Relaxed structures: ZrTiN2

In ZrTiN2, one N atom in 16 (next to 3 Ti and 3 Zr) was replaced by B or O. All runs used one cell of 32 atoms, in which the atoms and the lattice relaxed.

B substituting for N (next to 3 Ti and 3 Zr) in ZrTiN2 (R-3m), 1 in 16, relaxed in PBE:
{"group": "R3m", "cell": {"a": 6.297, "c": 30.724}, "sites": [["B", "3a", 0, 0, 0.7558], ["N", "3a", 0, 0, 0.2446], ["N", "3a", 0, 0, 0.5011], ["N", "3a", 0, 0, 0.9982], ["N", "9b", 0.0016, 0.5008, 0.9997], ["N", "9b", 0.1668, 0.3337, 0.5776], ["N", "9b", 0.1673, 0.3346, 0.089], ["N", "9b", 0.1677, 0.3354, 0.8338], ["Ti", "3a", 0, 0, 0.1281], ["Ti", "3a", 0, 0, 0.8721], ["Ti", "9b", 0.0017, 0.5009, 0.1282], ["Ti", "9b", 0.0017, 0.5009, 0.8725], ["Zr", "3a", 0, 0, 0.3778], ["Zr", "3a", 0, 0, 0.6222], ["Zr", "9b", 0.167, 0.334, 0.955], ["Zr", "9b", 0.1677, 0.3354, 0.711]]}

O substituting for N (next to 3 Ti and 3 Zr) in ZrTiN2 (R-3m), 1 in 16, relaxed in PBE:
{"group": "R3m", "cell": {"a": 6.275, "c": 30.65}, "sites": [["N", "3a", 0, 0, 0.0005], ["N", "3a", 0, 0, 0.4989], ["N", "3a", 0, 0, 0.7558], ["N", "9b", 0.0009, 0.5005, 0.2444], ["N", "9b", 0.0015, 0.5007, 0.7555], ["N", "9b", 0.0021, 0.501, 0.9999], ["N", "9b", 0.1679, 0.3358, 0.8339], ["O", "3a", 0, 0, 0.2446], ["Ti", "3a", 0, 0, 0.1281], ["Ti", "3a", 0, 0, 0.8718], ["Ti", "9b", 0.1668, 0.3336, 0.4614], ["Ti", "9b", 0.176, 0.352, 0.2042], ["Zr", "3a", 0, 0, 0.3781], ["Zr", "3a", 0, 0, 0.6225], ["Zr", "9b", 0.0005, 0.5002, 0.3776], ["Zr", "9b", 0.0065, 0.5032, 0.623]]}
